Relaxed structures: CuAl8

In CuAl8, every Cu atom was replaced by Co or Ir. Each began in the structure of CuAl8, and the atoms and the lattice relaxed within its symmetry.

CuAl8 (I4/mmm), relaxed in PBEsol (our DFT code):
{"group": "I4/mmm", "cell": {"a": 8.412, "c": 3.943}, "sites": [["Al", "8h", 0.1622, 0.1622, 0.5], ["Al", "8i", 0, 0.3286, 0], ["Cu", "2a", 0, 0, 0]]}

CuAl8 (I4/mmm), relaxed in BEEF-vdW (VASP):
{"group": "I4/mmm", "cell": {"a": 8.46, "c": 3.965}, "sites": [["Al", "8h", 0.1631, 0.1631, 0.5], ["Al", "8i", 0, 0.3296, 0], ["Cu", "2a", 0, 0, 0]]}

CuAl8 (I4/mmm), relaxed in WC (GPAW):
{"group": "I4/mmm", "cell": {"a": 8.43, "c": 3.952}, "sites": [["Al", "8h", 0.1622, 0.1622, 0.5], ["Al", "8i", 0, 0.3287, 0], ["Cu", "2a", 0, 0, 0]]}

CuAl8 (I4/mmm), relaxed in HSE12s (our DFT code):
{"group": "I4/mmm", "cell": {"a": 8.453, "c": 3.967}, "sites": [["Al", "8h", 0.1631, 0.1631, 0.5], ["Al", "8i", 0, 0.3294, 0], ["Cu", "2a", 0, 0, 0]]}

CuAl8 (I4/mmm), relaxed in HSE06 (our DFT code):
{"group": "I4/mmm", "cell": {"a": 8.449, "c": 3.969}, "sites": [["Al", "8h", 0.1627, 0.1627, 0.5], ["Al", "8i", 0, 0.329, 0], ["Cu", "2a", 0, 0, 0]]}

CoAl8 (I4/mmm), relaxed in r2SCAN (our DFT code):
{"group": "I4/mmm", "cell": {"a": 8.322, "c": 3.855}, "sites": [["Al", "8h", 0.158, 0.158, 0.5], ["Al", "8i", 0, 0.3231, 0], ["Co", "2a", 0, 0, 0]]}

CoAl8 (I4/mmm), relaxed in BEEF-vdW (VASP):
{"group": "I4/mmm", "cell": {"a": 8.396, "c": 3.874}, "sites": [["Al", "8h", 0.1583, 0.1583, 0.5], ["Al", "8i", 0, 0.3238, 0], ["Co", "2a", 0, 0, 0]]}

CoAl8 (I4/mmm), relaxed in WC (GPAW):
{"group": "I4/mmm", "cell": {"a": 8.366, "c": 3.867}, "sites": [["Al", "8h", 0.1575, 0.1575, 0.5], ["Al", "8i", 0, 0.3226, 0], ["Co", "2a", 0, 0, 0]]}

CoAl8 (I4/mmm), relaxed in HSE12s (our DFT code):
{"group": "I4/mmm", "cell": {"a": 8.347, "c": 3.857}, "sites": [["Al", "8h", 0.1572, 0.1572, 0.5], ["Al", "8i", 0, 0.3218, 0], ["Co", "2a", 0, 0, 0]]}

CoAl8 (I4/mmm), relaxed in HSE06 (our DFT code):
{"group": "I4/mmm", "cell": {"a": 8.364, "c": 3.858}, "sites": [["Al", "8h", 0.1571, 0.1571, 0.5], ["Al", "8i", 0, 0.3217, 0], ["Co", "2a", 0, 0, 0]]}

IrAl8 (I4/mmm), relaxed in r2SCAN (our DFT code):
{"group": "I4/mmm", "cell": {"a": 8.36, "c": 3.919}, "sites": [["Al", "8h", 0.1606, 0.1606, 0.5], ["Al", "8i", 0, 0.326, 0], ["Ir", "2a", 0, 0, 0]]}

IrAl8 (I4/mmm), relaxed in PBEsol (our DFT code):
{"group": "I4/mmm", "cell": {"a": 8.373, "c": 3.931}, "sites": [["Al", "8h", 0.1602, 0.1602, 0.5], ["Al", "8i", 0, 0.3256, 0], ["Ir", "2a", 0, 0, 0]]}

IrAl8 (I4/mmm), relaxed in WC (GPAW):
{"group": "I4/mmm", "cell": {"a": 8.386, "c": 3.945}, "sites": [["Al", "8h", 0.1602, 0.1602, 0.5], ["Al", "8i", 0, 0.3256, 0], ["Ir", "2a", 0, 0, 0]]}

IrAl8 (I4/mmm), relaxed in HSE06 (our DFT code):
{"group": "I4/mmm", "cell": {"a": 8.391, "c": 3.93}, "sites": [["Al", "8h", 0.1597, 0.1597, 0.5], ["Al", "8i", 0, 0.3244, 0], ["Ir", "2a", 0, 0, 0]]}
